Computed properties of LaPtNi (Imma)

LaPtNi was modelled from LaRuNi (Imma) by replacing Ru by Pt.

Method
The geometry is from r2SCAN (our DFT code, 500 eV cutoff) under symmetry constraints. Values from PBEsol (our DFT code) follow a separate relaxation.

Computing times, on virtual CPUs of a shared AMD EPYC server
Method | k-points | One run
r2SCAN (our DFT code) | 10×10×10 | 1.7 min on 1 CPU
PBEsol (our DFT code) | 10×10×10 | 64 s on 1 CPU
MGGAC (VASP) | 10×10×10 | not given
r2SCAN+SOC (our DFT code) | 10×10×10 | 85 s on 4 CPUs
HSE06 (our DFT code) | 8×8×8 | 89 s on 8 CPUs
PBEsol+DMFT (w2dynamics) | 8×8×8 | not given
One run is the wall time to compute the 6-atom cell from scratch, at fixed geometry with those k-points, plus any analysis of its bands, orbitals and charges, which differs between methods. DMFT's k-points and times are for primitive cells, which can have fewer atoms, and one run covers its bands and all the iterations of its loop.

The properties listed below are for a state with no moment on Ni. The plasma energy is the unscreened one, from the bands' slopes on the Fermi surface, which was sampled on a fine grid of its own, and not on the k-mesh. It is not the plasmon's energy, which is shifted by transitions between bands. Among metals that have been measured, Drude fits to optical data mostly come within 10% of such values for simple and noble metals. They are up to about 40% lower for transition metals and their compounds, and lower still for strongly correlated ones. The mean over directions is a root mean square. Spin-orbit coupling can matter with Pt: in tests on metals with 5d elements, it lowered the plasma energy by 5% typically and 17% at most. The resistivity is only the part that phonons cause in a perfect, ordered crystal, by the Boltzmann equation with harmonic phonons and no thermal expansion. In tests, half of 74 compounds measured 1.1 to 2 times r2SCAN's value, or 1.2 to 2.1 times PBEsol's, in part from their defects. A quarter measured more, carbides often several times as much, and a few about a third less than was computed. Spin-orbit coupling is left out, and can matter with Pt: in tests with Ta, W, Re, Ir and Pt, leaving it out put the resistivity 4 to 36% low. The mean over directions is the inverse of the mean conductivity, and is near a polycrystal's value.

Structure
data_LaPtNi
_symmetry_space_group_name_H-M 'Imma'
_symmetry_Int_Tables_number 74
_cell_length_a 5.296
_cell_length_b 5.535
_cell_length_c 7.464
_cell_angle_alpha 90
_cell_angle_beta 90
_cell_angle_gamma 90
loop_
_atom_site_label
_atom_site_fract_x
_atom_site_fract_y
_atom_site_fract_z
Ni1 0.25 0.25 0.75
Pt1 0 0 0.5
La1 0 0.25 0.12

Properties
Property | Method and value
Formation energy (eV/atom) | r2SCAN gives −0.760, PBEsol gives −0.743
Volume per atom (Å³) | r2SCAN gives 18.23, PBEsol gives 17.69
Resistivity from phonons at 300 K (mean over directions), in μΩ cm | r2SCAN gives 30.0, PBEsol gives 29.3
Drude plasma energy (mean over directions), in eV | r2SCAN gives 3.21, PBEsol gives 3.12

It has no band gap in r2SCAN. It has none in HSE06 either. Dynamical mean-field theory (PBEsol+DMFT in w2dynamics; U = 8.5 eV and J = 0.93 eV on Ni d; no 4f states) describes the paramagnet at 600 K. Such results depend on U and J. The paramagnet is a Fermi liquid. It has a mass enhancement of 1.3 and no large unscreened d moment.

Stability
At 0 K, r2SCAN finds no imaginary vibration in a supercell of 48 atoms.